Crystal record: Tm3Co11B4 (P6/mmm)

The starting structure is Materials Project mp-1188803.

Method
VASP relaxed the atoms and the lattice in PBE, with PBE PAW potentials (B, Co, Tm_3), a 520 eV cutoff, Gaussian smearing of 0.1 eV and 6×6×3 k-points along the computed cell's own vectors. The spins are collinear and spin–orbit coupling is left out, so no moment has an orbital part. An atom's moment is the part within a sphere round it, so the atoms' moments needn't add up to the cell's. In a test, such moments on V to Ni lay typically 0.2 to 0.4 μB from measured ordered moments.

Computing times, on virtual CPUs of a shared Intel Xeon server
Method | k-points | Work | Runs | Total CPU time
PBE (VASP) | 6×6×3 | 1 cell of 18 atoms, relaxed | 5 | 1.9 h
A total includes any relaxation, mostly from another method's geometry, and further runs for band edges, spin states, other properties or references, whose cells and meshes can differ.

The 4f electrons of Tm are frozen in the core, as in Tm³⁺, so no computed moment includes theirs. By Hund's rules the free ion has 7 μB, from spin and orbit together, and a crystal's field can lower that. The PBE formation energy is against the pure elements, each relaxed by the same method, and has no fitted corrections. In a test on known compounds, such values lay typically 0.05 eV per atom from measured enthalpies, and over 0.18 in one case of ten. It doesn't show whether the crystal is stable against other compounds.

Structure
The crystal is hexagonal, P6/mmm (No. 191), with a = 4.988 Å, c = 9.723 Å. These and the sites are of the conventional cell, and the computed one has 18 atoms.

Element | Site | Position | Spin moment in PBE, without the 4f electrons of Tm (μB)
B | 4h | 1/3, 2/3, 0.3495 | −0.02
Co | 2c | 1/3, 2/3, 0 | 1.58
Co | 3g | 0, 1/2, 1/2 | 0.12
Co | 6i | 0, 1/2, 0.2020 | 0.66
Tm | 1a | 0, 0, 0 | −0.22
Tm | 2e | 0, 0, 0.3419 | −0.13

Results
Property | Method and value
Net spin moment of the 18-atom cell, without the 4f electrons of Tm | PBE gives 6.85 μB
Formation energy | PBE gives −0.394 eV/atom
Volume | PBE gives 11.64 Å³ per atom

In PBE the state given has parallel spins, and no gap or one of under 0.1 eV. Its spins started with sizes of 2.5 μB on Co. The crystal was first relaxed from a start with parallel spins, and two other patterns of signs were then tried at that geometry. Both ended with much the same moments as the first. An order that wasn't tried may lie lower. The relaxation kept the symmetry of the atoms and their starting spins. Any distortions of under 0.02 Å were then averaged out.